Relaxed structures: Cd3In

Films of Cd3In with (10-10) faces were cut to different thicknesses. Each has the bulk's composition, and bare surfaces. Indices refer to the conventional cell of the ordered crystal (R-3m). On the cubic axes of the simpler crystal in which Cd and In aren't told apart, (10-10) is of the type {211}. The in-plane lattice was held at the bulk's, and all atoms relaxed.

Cd3In (R-3m), relaxed in PBEsol (SIESTA) (doubtful: it relaxed to a cell whose proportions differ from the given one's by over 8%):
{"group": "R-3m", "cell": {"a": 3.137, "c": 30.98}, "sites": [["Cd", "3b", 0, 0, 0.5], ["Cd", "6c", 0, 0, 0.2472], ["In", "3a", 0, 0, 0]]}

The (10-10) surface of Cd3In (R-3m), 3.9 Å film, relaxed in PBE (VASP):
16
Lattice="3.351 0 0 0 29.7736 0 0 0 15.9058" pbc="T T F"
In 1.676 19.681 6.208
Cd 1.676 12.581 6.364
Cd 1.676 4.796 6.648
Cd 1.676 26.912 6.798
Cd 0 24.482 7.493
Cd 0 2.374 7.583
In 0 10.053 7.664
Cd 0 17.576 7.81
Cd 1.676 22.122 8.096
In 1.676 29.645 8.242
Cd 1.676 7.551 8.323
Cd 1.676 15.217 8.413
Cd 0 12.786 9.108
Cd 0 5.129 9.258
Cd 0 27.117 9.542
In 0 20.017 9.698

The (10-10) surface of Cd3In (R-3m), 3.9 Å film, relaxed in PBEsol (SIESTA):
16
Lattice="3.1369 0 0 0 30.9764 0 0 0 15.9058" pbc="T T F"
In 1.568 20.569 6.249
Cd 1.568 4.859 6.719
Cd 1.568 13.07 6.662
Cd 1.568 27.698 6.699
Cd 0 18.333 7.721
In 0 10.514 7.795
Cd 0 25.426 7.937
Cd 0 2.495 7.956
Cd 1.568 7.831 7.95
Cd 1.568 15.876 7.969
In 1.568 30.788 8.111
Cd 1.568 22.969 8.184
Cd 0 5.467 9.187
Cd 0 13.604 9.207
Cd 0 28.232 9.244
In 0 20.732 9.656

The (10-10) surface of Cd3In (R-3m), 4.8 Å film, relaxed in PBE (VASP):
20
Lattice="3.351 0 0 0 29.7736 0 0 0 16.8744" pbc="T T F"
Cd 1.676 12.29 6.747
Cd 1.676 4.882 6.814
In 1.676 19.757 6.773
Cd 0 2.254 6.969
In 0 9.727 6.954
Cd 0 24.433 7.104
Cd 1.676 27.039 7.08
Cd 0 17.255 7.405
In 1.676 0 8.437
Cd 1.676 7.497 8.355
Cd 1.676 14.887 8.437
Cd 1.676 22.277 8.52
Cd 0 12.519 9.47
Cd 1.676 2.735 9.795
Cd 0 5.34 9.771
In 0 20.047 9.921
Cd 0 27.519 9.905
In 1.676 10.017 10.101
Cd 1.676 17.483 10.128
Cd 1.676 24.891 10.06

The (10-10) surface of Cd3In (R-3m), 4.8 Å film, relaxed in PBEsol (SIESTA):
20
Lattice="3.1369 0 0 0 30.9764 0 0 0 16.8744" pbc="T T F"
Cd 1.568 12.689 6.839
Cd 1.568 5.227 6.891
In 1.568 20.411 6.914
Cd 0 2.572 6.978
In 0 10.058 6.969
Cd 1.568 28.073 7.207
Cd 0 25.464 7.268
Cd 0 17.844 7.453
In 1.568 0 8.437
Cd 1.568 15.488 8.437
Cd 1.568 23.114 8.356
Cd 1.568 7.862 8.518
Cd 0 13.132 9.421
Cd 0 5.513 9.607
Cd 1.568 2.903 9.667
In 0 20.919 9.906
Cd 0 28.404 9.897
In 1.568 10.565 9.961
Cd 1.568 18.287 10.036
Cd 1.568 25.749 9.983

The (10-10) surface of Cd3In (R-3m), 5.8 Å film, relaxed in PBE (VASP):
24
Lattice="3.351 0 0 0 29.7736 0 0 0 17.8431" pbc="T T F"
In 1.676 19.287 6.009
Cd 1.676 4.185 6.768
Cd 1.676 22.064 6.989
Cd 1.676 7.012 7.067
Cd 0 1.798 7.311
In 0 9.589 7.334
Cd 0 24.488 7.31
Cd 0 17.249 7.573
Cd 1.676 26.888 7.595
Cd 1.676 12.067 7.834
Cd 1.676 14.877 8.338
In 1.676 29.521 8.797
In 0 20.101 9.046
Cd 0 4.972 9.505
Cd 0 7.782 10.01
Cd 0 22.734 10.248
Cd 1.676 2.6 10.27
In 1.676 10.26 10.509
Cd 1.676 18.051 10.533
Cd 1.676 25.134 10.533
Cd 0 12.837 10.776
Cd 0 27.559 10.855
Cd 0 15.664 11.075
In 0 0.562 11.834
